Relaxed structures: GeSi2N4

In GeSi2N4, one Ge atom in 4 (site 2 of 2) was replaced by Ga or Sb. All runs used one cell of 28 atoms, in which the atoms and the lattice relaxed.

Ga substituting for Ge (site 2 of 2) in GeSi2N4 (Pm), 1 in 4, spin-polarized, relaxed in PBE (VASP):
28
Lattice="5.9794 0 0 0 -7.8342 0.0131 -2.9897 -3.877 -6.7981" pbc="T T T"
N -1.495 -6.32 -6.57
N 1.495 -6.309 -6.579
Si 0.004 -6.371 -5.597
Si 2.986 -6.371 -5.597
Ge -0.003 -9.46 -5.204
Ge 2.993 -9.46 -5.204
N -1.495 -10.391 -4.737
N 1.495 -10.392 -4.721
N 0.019 -7.748 -4.502
N 2.97 -7.748 -4.502
N -0.001 -4.954 -4.53
N 2.99 -4.954 -4.53
Si -1.495 -4.124 -4.035
Si 1.495 -4.138 -4.036
Si -0.004 -7.635 -2.753
Si 2.993 -7.635 -2.753
N 4.485 -6.896 -2.312
N 1.495 -6.847 -2.285
N 1.495 -3.847 -2.304
N 4.485 -3.792 -2.339
N 0.011 -1.403 -2.011
N 2.979 -1.403 -2.011
Si 4.485 -2.237 -1.557
Si 1.495 -2.249 -1.545
Ge 1.495 -5.347 -1.187
Ga 4.485 -5.334 -1.23
N 0.023 -5.297 -0.18
N 2.967 -5.297 -0.18

Sb substituting for Ge (site 2 of 2) in GeSi2N4 (Pm), 1 in 4, spin-polarized, relaxed in PBE (VASP):
28
Lattice="6.0029 0 0 0 -8.0858 0.0293 -3.0014 -3.9878 -6.6983" pbc="T T T"
N 1.501 -6.519 -6.46
N -1.501 -6.571 -6.438
Si 0 -6.58 -5.477
Si 3.002 -6.58 -5.477
Ge 0.009 -9.703 -5.081
Ge 2.992 -9.703 -5.081
N -1.501 -10.705 -4.84
N 1.501 -10.71 -4.675
N -0.009 -5.079 -4.497
N 3.01 -5.079 -4.497
N 0.021 -7.978 -4.37
N 2.981 -7.978 -4.37
Si -1.501 -4.167 -4.095
Si 1.501 -4.238 -4.016
Si 0.033 -7.977 -2.615
Si 2.969 -7.977 -2.615
N 4.502 -3.672 -2.44
N 1.501 -3.997 -2.29
N 1.501 -7.118 -2.117
N 4.502 -7.474 -1.99
N 0.065 -1.502 -1.969
N 2.936 -1.502 -1.969
Si 1.501 -2.411 -1.513
Si 4.502 -2.222 -1.52
Sb 4.502 -5.452 -1.434
Ge 1.501 -5.497 -1.192
N 0.018 -5.32 -0.165
N 2.984 -5.32 -0.165
